Relaxed structures: Zr2Co

In Zr2Co, a fraction x of the Co atoms was replaced by Ni. Every composition used one cell of 12 atoms with 4 of these sites, and the atoms and the lattice relaxed.

Zr8Co3Ni (P422), relaxed in PBEsol:
{"group": "P422", "cell": {"a": 6.3, "c": 5.323}, "sites": [["Co", "1a", 0, 0, 0], ["Co", "1c", 0.5, 0.5, 0], ["Co", "1d", 0.5, 0.5, 0.5], ["Ni", "1b", 0, 0, 0.5], ["Zr", "8p", 0.1695, 0.3345, 0.751]]}

Zr8Co3Ni (P422), relaxed in HSE06:
{"group": "P422", "cell": {"a": 6.281, "c": 5.559}, "sites": [["Co", "1a", 0, 0, 0], ["Co", "1c", 0.5, 0.5, 0], ["Co", "1d", 0.5, 0.5, 0.5], ["Ni", "1b", 0, 0, 0.5], ["Zr", "8p", 0.1772, 0.3287, 0.7512]]}

Zr8CoNi3 (P422), relaxed in PBEsol:
{"group": "P422", "cell": {"a": 6.38, "c": 5.207}, "sites": [["Co", "1d", 0.5, 0.5, 0.5], ["Ni", "1a", 0, 0, 0], ["Ni", "1b", 0, 0, 0.5], ["Ni", "1c", 0.5, 0.5, 0], ["Zr", "8p", 0.1663, 0.3371, 0.749]]}

Zr8CoNi3 (P422), relaxed in HSE06:
{"group": "P422", "cell": {"a": 6.387, "c": 5.361}, "sites": [["Co", "1d", 0.5, 0.5, 0.5], ["Ni", "1a", 0, 0, 0], ["Ni", "1b", 0, 0, 0.5], ["Ni", "1c", 0.5, 0.5, 0], ["Zr", "8p", 0.1698, 0.3357, 0.7482]]}

Zr2Ni (I4/mcm), relaxed in HSE06:
{"group": "I4/mcm", "cell": {"a": 6.434, "c": 5.295}, "sites": [["Ni", "4a", 0, 0, 0.25], ["Zr", "8h", 0.165, 0.335, 0]]}
